Orthorhombic Ag12Sn3Sb from first principles

The starting structure is that of Ag3Sn (Pmmn), with 1/4 of the Sn replaced by Sb in one ordered arrangement.

How was it computed?
We optimised the atoms and lattice with plane-wave PBEsol in VASP, keeping the symmetry. For comparison we relaxed it with the machine-learned potential PET-OMat-S.

Computing times, on virtual CPUs of a shared server
Method | k-points | One run
PBEsol (VASP) | 6×5×3 | 3.2 min on 6 CPUs
MS2 (VASP) | 6×5×3 | 8 min on 8 CPUs
PET-OMat-S | n/a | under 1 s on 1 CPU
One run is the wall time to compute the 16-atom cell from scratch, at fixed geometry with those k-points, plus any analysis of its bands, orbitals and charges, which differs between methods.

The density of states is a broadened average over interpolated bands, and can be 20% or more from the value at the Fermi level itself. The k-mesh alone can make changes of about 3% in the density of states, so its trend here is hardly resolved.

Where are the atoms?
data_Ag12Sn3Sb
_symmetry_space_group_name_H-M 'Pmm2'
_symmetry_Int_Tables_number 25
_cell_length_a 4.753
_cell_length_b 5.968
_cell_length_c 10.301
_cell_angle_alpha 90
_cell_angle_beta 90
_cell_angle_gamma 90
loop_
_atom_site_label
_atom_site_fract_x
_atom_site_fract_y
_atom_site_fract_z
Ag1 0.5 0 0.3368
Ag2 0 0.5 0.1635
Ag3 0 0.2508 0.4177
Ag4 0.5 0.2484 0.0833
Ag5 0.5 0 0.8368
Ag6 0 0.5 0.6601
Ag7 0 0.2484 0.9201
Ag8 0.5 0.2473 0.5801
Sn1 0 0 0.1676
Sn2 0.5 0.5 0.3337
Sn3 0 0 0.6658
Sb1 0.5 0.5 0.8335

What does the calculation predict?
Property | Method and value
Formation energy (eV/atom) | PBEsol gives −0.037, PET-OMat-S gives −0.015
Volume per atom (Å³) | PBEsol gives 18.26, PET-OMat-S gives 19.55
Bulk modulus (GPa) | PET-OMat-S gives 74
Density of states within 0.4 eV of E_F (states/eV per atom) | PBEsol gives 0.25

It has no band gap in PBEsol.

What is known of its stability?
At 0 K, PET-OMat-S finds no imaginary vibration in a supercell of 64 atoms.